Relaxed structures: MgHfZrPd

In MgHfZrPd, one Hf atom in 8 was replaced by Sc, Ti or Ta. All runs used one cell of 32 atoms, in which the atoms and the lattice relaxed.

MgHfZrPd (P4mm), relaxed in HSE06:
{"group": "P4mm", "cell": {"a": 3.278, "c": 7.44}, "sites": [["Hf", "1a", 0, 0, 0.5726], ["Mg", "1a", 0, 0, 0.9986], ["Pd", "1b", 0.5, 0.5, 0.7902], ["Zr", "1b", 0.5, 0.5, 0.2989]]}

MgHfZrPd (P4mm), relaxed in HISS:
{"group": "P4mm", "cell": {"a": 3.282, "c": 7.423}, "sites": [["Hf", "1a", 0, 0, 0.5722], ["Mg", "1a", 0, 0, 0.9978], ["Pd", "1b", 0.5, 0.5, 0.7915], ["Zr", "1b", 0.5, 0.5, 0.2989]]}

Sc substituting for Hf in MgHfZrPd (P4mm), 1 in 8, relaxed in r2SCAN:
{"group": "I4mm", "cell": {"a": 9.249, "c": 14.881}, "sites": [["Hf", "2a", 0, 0, 0.7134], ["Hf", "4b", 0, 0.5, 0.213], ["Hf", "8c", 0.2495, 0.2495, 0.2131], ["Mg", "2a", 0, 0, 0.0012], ["Mg", "2a", 0, 0, 0.5], ["Mg", "4b", 0, 0.5, 0.0006], ["Mg", "8c", 0.2498, 0.2498, 0.0005], ["Pd", "8d", 0, 0.2492, 0.606], ["Pd", "8d", 0, 0.252, 0.1052], ["Sc", "2a", 0, 0, 0.2108], ["Zr", "8d", 0, 0.2503, 0.8507], ["Zr", "8d", 0, 0.2515, 0.351]]}

Sc substituting for Hf in MgHfZrPd (P4mm), 1 in 8, relaxed in PBEsol:
{"group": "I4mm", "cell": {"a": 9.185, "c": 14.704}, "sites": [["Hf", "2a", 0, 0, 0.7137], ["Hf", "4b", 0, 0.5, 0.2133], ["Hf", "8c", 0.2495, 0.2495, 0.2134], ["Mg", "2a", 0, 0, 0.0005], ["Mg", "2a", 0, 0, 0.4991], ["Mg", "4b", 0, 0.5, 0.4998], ["Mg", "8c", 0.2499, 0.2499, 0.9997], ["Pd", "8d", 0, 0.2493, 0.6064], ["Pd", "8d", 0, 0.2518, 0.1057], ["Sc", "2a", 0, 0, 0.2112], ["Zr", "8d", 0, 0.2503, 0.8508], ["Zr", "8d", 0, 0.2513, 0.3509]]}

Sc substituting for Hf in MgHfZrPd (P4mm), 1 in 8, relaxed in HSE06:
{"group": "I4mm", "cell": {"a": 9.276, "c": 14.848}, "sites": [["Hf", "2a", 0, 0, 0.7143], ["Hf", "4b", 0, 0.5, 0.2137], ["Hf", "8c", 0.2495, 0.2495, 0.214], ["Mg", "2a", 0, 0, 0.0013], ["Mg", "2a", 0, 0, 0.5002], ["Mg", "4b", 0, 0.5, 0.0007], ["Mg", "8c", 0.2498, 0.2498, 0.0007], ["Pd", "8d", 0, 0.2492, 0.6051], ["Pd", "8d", 0, 0.2519, 0.1042], ["Sc", "2a", 0, 0, 0.2115], ["Zr", "8d", 0, 0.2506, 0.8508], ["Zr", "8d", 0, 0.2515, 0.3509]]}

Ti substituting for Hf in MgHfZrPd (P4mm), 1 in 8, relaxed in r2SCAN:
{"group": "I4mm", "cell": {"a": 9.212, "c": 14.897}, "sites": [["Hf", "2a", 0, 0, 0.713], ["Hf", "4b", 0, 0.5, 0.2128], ["Hf", "8c", 0.249, 0.249, 0.2123], ["Mg", "2a", 0, 0, 0.0024], ["Mg", "2a", 0, 0, 0.5009], ["Mg", "4b", 0, 0.5, 0.0006], ["Mg", "8c", 0.2499, 0.2499, 0.5003], ["Pd", "8d", 0, 0.2463, 0.1074], ["Pd", "8d", 0, 0.2505, 0.6057], ["Ti", "2a", 0, 0, 0.2144], ["Zr", "8d", 0, 0.2467, 0.349], ["Zr", "8d", 0, 0.25, 0.8506]]}

Ti substituting for Hf in MgHfZrPd (P4mm), 1 in 8, relaxed in PBEsol:
{"group": "I4mm", "cell": {"a": 9.156, "c": 14.719}, "sites": [["Hf", "2a", 0, 0, 0.7135], ["Hf", "4b", 0, 0.5, 0.2132], ["Hf", "8c", 0.2492, 0.2492, 0.2127], ["Mg", "2a", 0, 0, 0.0014], ["Mg", "2a", 0, 0, 0.5003], ["Mg", "4b", 0, 0.5, 0.4998], ["Mg", "8c", 0.2499, 0.2499, 0.4995], ["Pd", "8d", 0, 0.2461, 0.1079], ["Pd", "8d", 0, 0.2505, 0.6061], ["Ti", "2a", 0, 0, 0.2142], ["Zr", "8d", 0, 0.2462, 0.3489], ["Zr", "8d", 0, 0.25, 0.8507]]}

Ti substituting for Hf in MgHfZrPd (P4mm), 1 in 8, relaxed in HSE06:
{"group": "I4mm", "cell": {"a": 9.231, "c": 14.877}, "sites": [["Hf", "2a", 0, 0, 0.7135], ["Hf", "4b", 0, 0.5, 0.2137], ["Hf", "8c", 0.2488, 0.2488, 0.213], ["Mg", "2a", 0, 0, 0.0029], ["Mg", "2a", 0, 0, 0.5009], ["Mg", "4b", 0, 0.5, 0.0007], ["Mg", "8c", 0.2499, 0.2499, 0.5004], ["Pd", "8d", 0, 0.2462, 0.1067], ["Pd", "8d", 0, 0.2507, 0.6047], ["Ti", "2a", 0, 0, 0.2161], ["Zr", "8d", 0, 0.2464, 0.349], ["Zr", "8d", 0, 0.2497, 0.8504]]}

Ta substituting for Hf in MgHfZrPd (P4mm), 1 in 8, relaxed in r2SCAN:
{"group": "I4mm", "cell": {"a": 9.219, "c": 14.934}, "sites": [["Hf", "2a", 0, 0, 0.7125], ["Hf", "4b", 0, 0.5, 0.2126], ["Hf", "8c", 0.2496, 0.2496, 0.212], ["Mg", "2a", 0, 0, 0.002], ["Mg", "2a", 0, 0, 0.5018], ["Mg", "4b", 0, 0.5, 0.0006], ["Mg", "8c", 0.2498, 0.2498, 0.5005], ["Pd", "8d", 0, 0.246, 0.1073], ["Pd", "8d", 0, 0.2512, 0.6056], ["Ta", "2a", 0, 0, 0.2165], ["Zr", "8d", 0, 0.2464, 0.3492], ["Zr", "8d", 0, 0.2496, 0.8502]]}

Ta substituting for Hf in MgHfZrPd (P4mm), 1 in 8, relaxed in PBEsol:
{"group": "I4mm", "cell": {"a": 9.152, "c": 14.797}, "sites": [["Hf", "2a", 0, 0, 0.7129], ["Hf", "4b", 0, 0.5, 0.2132], ["Hf", "8c", 0.2498, 0.2498, 0.2125], ["Mg", "2a", 0, 0, 0.0011], ["Mg", "2a", 0, 0, 0.5012], ["Mg", "4b", 0, 0.5, 0.4997], ["Mg", "8c", 0.2498, 0.2498, 0.4997], ["Pd", "8d", 0, 0.2463, 0.1078], ["Pd", "8d", 0, 0.2513, 0.6062], ["Ta", "2a", 0, 0, 0.2162], ["Zr", "8d", 0, 0.2459, 0.3491], ["Zr", "8d", 0, 0.2494, 0.8501]]}

Ta substituting for Hf in MgHfZrPd (P4mm), 1 in 8, relaxed in HSE06:
{"group": "I4mm", "cell": {"a": 9.242, "c": 14.893}, "sites": [["Hf", "2a", 0, 0, 0.713], ["Hf", "4b", 0, 0.5, 0.2134], ["Hf", "8c", 0.2495, 0.2495, 0.2127], ["Mg", "2a", 0, 0, 0.0025], ["Mg", "2a", 0, 0, 0.5018], ["Mg", "4b", 0, 0.5, 0.0008], ["Mg", "8c", 0.2499, 0.2499, 0.5005], ["Pd", "8d", 0, 0.2458, 0.1066], ["Pd", "8d", 0, 0.2512, 0.6046], ["Ta", "2a", 0, 0, 0.2181], ["Zr", "8d", 0, 0.2466, 0.3493], ["Zr", "8d", 0, 0.2495, 0.8501]]}

Ta substituting for Hf in MgHfZrPd (P4mm), 1 in 8, relaxed in HISS:
{"group": "I4mm", "cell": {"a": 9.244, "c": 14.888}, "sites": [["Hf", "2a", 0, 0, 0.713], ["Hf", "4b", 0, 0.5, 0.2135], ["Hf", "8c", 0.2493, 0.2493, 0.2129], ["Mg", "2a", 0, 0, 0.003], ["Mg", "2a", 0, 0, 0.5019], ["Mg", "4b", 0, 0.5, 0.0011], ["Mg", "8c", 0.2499, 0.2499, 0.5009], ["Pd", "8d", 0, 0.2458, 0.1061], ["Pd", "8d", 0, 0.2512, 0.604], ["Ta", "2a", 0, 0, 0.2188], ["Zr", "8d", 0, 0.247, 0.3494], ["Zr", "8d", 0, 0.2494, 0.8499]]}
